Rb2V2Zn5Sb2 (Cmcm)

The starting structure is that of Rb2Zn5Sb4 (Cmcm), with the Sb on one of its sites replaced by V.

Method
VASP relaxed the atoms and the lattice in PBE, with PBE PAW potentials (V_pv, Zn, Rb_sv, Sb), a 520 eV cutoff, Gaussian smearing of 0.1 eV and 4×4×2 k-points along the computed cell's own vectors. The spins are collinear and spin–orbit coupling is left out, so no moment has an orbital part. An atom's moment is the part within a sphere round it, so the atoms' moments needn't add up to the cell's. In a test, such moments on V to Ni lay typically 0.2 to 0.4 μB from measured ordered moments. In a test, a search of spin orders like the one below ended with antiparallel spins for three in four known antiferromagnets, and with parallel ones for seven in eight ferromagnets.

Computing times, on virtual CPUs of a shared Intel Xeon server
Method | k-points | Work | Runs | Total CPU time
PBE (VASP) | 4×4×2 | 1 cell of 22 atoms, relaxed | 10 | 13 h
A total includes any relaxation, mostly from another method's geometry, and further runs for band edges, spin states, other properties or references, whose cells and meshes can differ.

A machine-learned potential finds that the relaxed structure, once disturbed, distorts and gains about 61 meV per atom or more. The atoms moved far, or the cell changed much in shape, as it relaxed. So its bonds may not be those of the starting structure. The PBE formation energy is against the pure elements, each relaxed by the same method, and has no fitted corrections. In a test on known compounds, such values lay typically 0.05 eV per atom from measured enthalpies, and over 0.18 in one case of ten.

Results
Net spin moment of the 22-atom cell: PBE gives 0.00 μB
Formation energy: PBE gives 0.187 eV/atom
Volume: PBE gives 27.17 Å³ per atom

In PBE the state given has antiparallel spins that cancel, and no gap or one of under 0.1 eV. Its spins started with sizes of 2.5 μB on V. The crystal was first relaxed from a start with parallel spins, and two other patterns of signs were then tried at that geometry. The lower lay 2 meV per atom of V below the first state, so it was relaxed in its turn and is the one given. The first had no atom with a moment of 0.1 μB or more, with a net moment of 0.00 μB for this cell. So small a difference leaves the true order open. The relaxation kept the symmetry of the atoms and their starting spins. Any distortions of under 0.02 Å were then averaged out.

As the formation energy is positive, the crystal is unstable against its elements in this method.

Structure
The crystal is orthorhombic (Cmcm). Its 22-atom cell in POSCAR format:
Rb2V2Zn5Sb2
1.0
5.3371 -4.582 0
5.3371 4.582 0
0 0 12.2236
V Zn Rb Sb
4 10 4 4
Direct
0.6569 0.3431 0.3278
0.3431 0.6569 0.6722
0.6569 0.3431 0.1722
0.3431 0.6569 0.8278
0.5423 0.7042 0.25
0.7042 0.5423 0.75
0.4577 0.2958 0.75
0.2958 0.4577 0.25
0.3778 0.6222 0.4468
0.6222 0.3778 0.5532
0.3778 0.6222 0.0532
0.6222 0.3778 0.9468
0.9494 0.0506 0.25
0.0506 0.9494 0.75
0.1829 0.1829 0.5
0.1829 0.1829 0
0.8171 0.8171 0.5
0.8171 0.8171 0
0.9331 0.5787 0.25
0.5787 0.9331 0.75
0.0669 0.4213 0.75
0.4213 0.0669 0.25

Spin moments in μB, in the same order of atoms:
PBE: 0.51 −0.51 −0.51 0.51 0.00 0.00 0.00 0.00 0.00 0.00 0.00 0.00 0.00 0.00 0.00 0.00 0.00 0.00 0.00 0.00 0.00 0.00